Relaxed structures: Mn3Co3Sn2

Biaxial strain was applied to Mn3Co3Sn2 in the (001) plane. Positive strain is tensile. The atoms and the rest of the lattice relaxed, so that the only stress is the imposed one.

Mn3Co3Sn2 (P-4m2), -0.8% biaxial strain in the (001) plane, spin-polarized, relaxed in PBEsol (VASP):
{"group": "P-4m2", "cell": {"a": 3.695, "c": 7.763}, "sites": [["Co", "1c", 0.5, 0.5, 0.5], ["Co", "2g", 0, 0.5, 0.752], ["Mn", "1b", 0.5, 0.5, 0], ["Mn", "2g", 0, 0.5, 0.2557], ["Sn", "1a", 0, 0, 0], ["Sn", "1d", 0, 0, 0.5]]}

Mn3Co3Sn2 (P-4m2), -1.6% biaxial strain in the (001) plane, spin-polarized, relaxed in PBEsol (VASP):
{"group": "P-4m2", "cell": {"a": 3.665, "c": 7.831}, "sites": [["Co", "1c", 0.5, 0.5, 0.5], ["Co", "2g", 0, 0.5, 0.7517], ["Mn", "1b", 0.5, 0.5, 0], ["Mn", "2g", 0, 0.5, 0.2552], ["Sn", "1a", 0, 0, 0], ["Sn", "1d", 0, 0, 0.5]]}

Mn3Co3Sn2 (P-4m2), -2.4% biaxial strain in the (001) plane, spin-polarized, relaxed in PBEsol (VASP):
{"group": "P-4m2", "cell": {"a": 3.635, "c": 7.895}, "sites": [["Co", "1c", 0.5, 0.5, 0.5], ["Co", "2g", 0, 0.5, 0.7514], ["Mn", "1b", 0.5, 0.5, 0], ["Mn", "2g", 0, 0.5, 0.2546], ["Sn", "1a", 0, 0, 0], ["Sn", "1d", 0, 0, 0.5]]}

Mn3Co3Sn2 (P-4m2), -2.4% biaxial strain in the (001) plane, other dimensions held, spin-polarized, relaxed in PBEsol (VASP):
{"group": "P-4m2", "cell": {"a": 3.635, "c": 7.692}, "sites": [["Co", "1c", 0.5, 0.5, 0.5], ["Co", "2g", 0, 0.5, 0.7513], ["Mn", "1b", 0.5, 0.5, 0], ["Mn", "2g", 0, 0.5, 0.2539], ["Sn", "1a", 0, 0, 0], ["Sn", "1d", 0, 0, 0.5]]}
